Crystal record: PbGeSi4N8 (Pm)

PbGeSi4N8 was derived from SnGeSi4N8 (Pm; itself made from Si3N4 by substitution) by replacing Sn by Zr, then replacing Zr by Pb.

How was it computed?
Our DFT code relaxed the cell in PBEsol, with our DFT code's soft PAW datasets, plane waves to 420 eV, Gaussian smearing of 0.02 eV. That geometry also served for the hybrid HSEsol (VASP). A copy was also relaxed with the machine-learned potential PET-MAD-S 1.6.

Computing times, on virtual CPUs of a shared Intel Xeon (Granite Rapids) server
Method | k-points | One run
PBEsol (our DFT code) | 4×8×4 | 2 min on 1 CPU
r2SCAN (our DFT code) | 4×8×4 | 2.6 min on 1 CPU
HSEsol (VASP) | 2×5×2 | not given
PET-MAD-S 1.6 | n/a | under 1 s on 1 CPU
One run is the wall time to compute the 14-atom cell from scratch, at fixed geometry with those k-points, plus any analysis of its bands, orbitals and charges, which differs between methods.

Spin-orbit coupling is left out of the properties listed below, though the crystal holds Pb.

Where are the atoms?
The crystal is monoclinic (Pm). Its primitive cell in extended XYZ format, in Å:
14
Lattice="7.7956 0 -0.0401 0 3.0253 0 -3.931 0 7.0371" pbc="T T T"
N 0.012 0 4.741
N 3.684 1.513 2.425
N 4.828 0 4.654
N -1.482 1.513 6.946
N 2.404 1.513 4.681
N 1.287 0 2.083
N -0.999 1.513 2.66
N 1.965 0 6.88
Si 2.114 1.513 1.67
Si 4.051 1.513 4.122
Si -0.224 0 3.006
Si 1.668 0 5.207
Ge -1.48 0 5.846
Pb 5.295 1.513 1.095

What is known of its stability?
At 0 K, PBEsol finds no imaginary vibration at the zone centre.

What does the calculation predict?
Method | Band gap (eV) | Formation energy (eV/atom) | Volume per atom (Å³) | Bulk modulus (GPa)
PBEsol | 1.52 | −0.556 | 11.82 | n/a
HSEsol | 2.81 | n/a | n/a | n/a
PET-MAD-S 1.6 | n/a | −0.614 | 11.80 | 168

In PBEsol the gap is indirect; the valence edge is mainly N p; the conduction edge is mainly N p and Pb s. The tight-binding model GFN1-xTB disagrees on the volume per atom, giving 12.67 Å³.